SnPbGe6Se6Te2 (Pm)

SnPbGe6Se6Te2 was derived from SnGe3Se3Te (R3m; itself made from GeSe by substitution) by replacing 50% of the Sn by Pb in an ordered pattern.

Method
The geometry is from PBEsol (VASP, 500 eV cutoff) under symmetry constraints. Single-point runs followed with the hybrid HSE06 (VASP). Values from the machine-learned potential MACE-MPA-0 follow a separate relaxation.

Computing times, on virtual CPUs of a shared Intel Xeon server
Method | k-points | One run
PBEsol (VASP) | 6×4×2 | 3.1 min on 4 CPUs
r2SCAN (VASP) | 6×4×2 | 3.7 min on 8 CPUs
rMS-RPBEl (VASP) | 6×4×2 | 13 min on 2 CPUs
B1WC (VASP) | 4×2×1 | 3.1 min on 16 CPUs
HSE06 (VASP) | 4×2×1 | 4.2 min on 16 CPUs
MACE-MPA-0 | n/a | under 1 s on 1 CPU
One run is the wall time to compute the 16-atom cell from scratch, at fixed geometry with those k-points, plus any analysis of its bands, orbitals and charges, which differs between methods.

Spin-orbit coupling is left out of the properties listed below, though the crystal holds Pb and Te.

Properties
Property | Method and value
Band gap (eV) | PBEsol gives 0.17, HSE06 gives 0.38
Formation energy (eV/atom) | PBEsol gives −0.246, MACE-MPA-0 gives −0.247
Volume per atom (Å³) | PBEsol gives 24.27, MACE-MPA-0 gives 26.12
Bulk modulus (GPa) | MACE-MPA-0 gives 29

The PBEsol gap is so narrow that the bands may be crossed or inverted. The hybrid B1WC in the program VASP disagrees on the band gap, giving 0.71 eV.

Stability
At 0 K, MACE-MPA-0 finds no imaginary vibration in a supercell of 32 atoms.

Structure
The crystal is monoclinic, Pm (No. 6), with a = 7.028 Å, b = 4.054 Å, c = 13.828 Å, β = 99.7°. Its sites are Ge 1a (0.006, 0, 0.0176), 1b (0.507, 1/2, 0.0141), 1a (0.750, 0, 0.2466), 1b (0.249, 1/2, 0.2455), 1b (0.991, 1/2, 0.4769), 1a (0.493, 0, 0.4775); Se 1b (0.882, 1/2, 0.1465), 1a (0.381, 0, 0.1465), 1a (0.123, 0, 0.3783), 1b (0.627, 1/2, 0.3773), 1a (0.862, 0, 0.6087), 1b (0.375, 1/2, 0.6064); Pb 1a (0.244, 0, 0.7311); Sn 1b (0.741, 1/2, 0.7268); Te 1b (0.132, 1/2, 0.9012), 1a (0.635, 0, 0.8989).